Relaxed structures: HfAuCuIn

The outermost plane of Cu on both faces of a (110) film of HfAuCuIn was replaced by Ni, Zn or Ag. The film has 16 atoms in its cell. They relaxed, at the in-plane lattice that an earlier step gave it.

A (110) film of HfAuCuIn, about 9 Å thick, relaxed in PBEsol:
16
Lattice="6.5289 0 0 0 4.6167 0 0 0 19.9255" pbc="T T F"
In 6.457 2.308 6.2
Au 1.767 0 6.597
Cu 4.78 0 6.584
Hf 3.286 2.308 6.554
Cu 1.567 2.308 8.618
Au 4.94 2.308 8.718
Hf 0.016 0 8.825
In 3.303 0 8.928
In 0.039 2.308 10.997
Hf 3.281 2.308 11.1
Au 1.676 0 11.207
Cu 4.832 0 11.308
Cu 1.515 2.308 13.342
Au 5.031 2.308 13.328
Hf 0.021 0 13.372
In 3.192 0 13.725

A (110) film of HfAuCuIn, about 9 Å thick, with Ni for the outermost Cu, relaxed in PBEsol:
16
Lattice="6.5289 0 0 0 4.6167 0 0 0 20.5248" pbc="T T F"
In 6.49 2.308 6.623
Hf 3.328 2.308 6.798
Au 1.801 0 6.869
Ni 4.748 0 7.128
Hf 6.509 0 9.032
Cu 1.659 2.308 8.961
Au 4.858 2.308 9.021
In 3.252 0 9.286
In 6.517 2.308 11.238
Au 1.594 0 11.503
Hf 3.245 2.308 11.493
Cu 4.923 0 11.564
Ni 1.483 2.308 13.396
Hf 0.063 0 13.727
Au 5.066 2.308 13.656
In 3.225 0 13.902

A (110) film of HfAuCuIn, about 9 Å thick, with Zn for the outermost Cu, relaxed in PBEsol:
16
Lattice="6.5289 0 0 0 4.6167 0 0 0 20.5248" pbc="T T F"
Zn 4.805 0 6.277
In 6.442 2.308 6.552
Au 1.736 0 6.858
Hf 3.271 2.308 6.926
Hf 0.004 0 9.062
Cu 1.594 2.308 9.055
Au 4.949 2.308 9.087
In 3.316 0 9.174
Au 1.685 0 11.438
In 0.051 2.308 11.351
Cu 4.858 0 11.47
Hf 3.268 2.308 11.463
Hf 0.006 0 13.599
Au 5 2.308 13.667
In 3.178 0 13.973
Zn 1.54 2.308 14.248

A (110) film of HfAuCuIn, about 9 Å thick, with Ag for the outermost Cu, relaxed in PBEsol:
16
Lattice="6.5289 0 0 0 4.6167 0 0 0 20.5248" pbc="T T F"
Ag 4.84 0 6.367
In 6.514 2.308 6.546
Au 1.739 0 6.864
Hf 3.258 2.308 6.916
Cu 1.533 2.308 8.991
Hf 6.518 0 9.104
Au 4.938 2.308 9.079
In 3.303 0 9.173
Au 1.674 0 11.446
In 0.039 2.308 11.352
Hf 3.253 2.308 11.421
Cu 4.798 0 11.534
Hf 6.523 0 13.609
Au 5.004 2.308 13.661
In 3.25 0 13.979
Ag 1.576 2.308 14.158
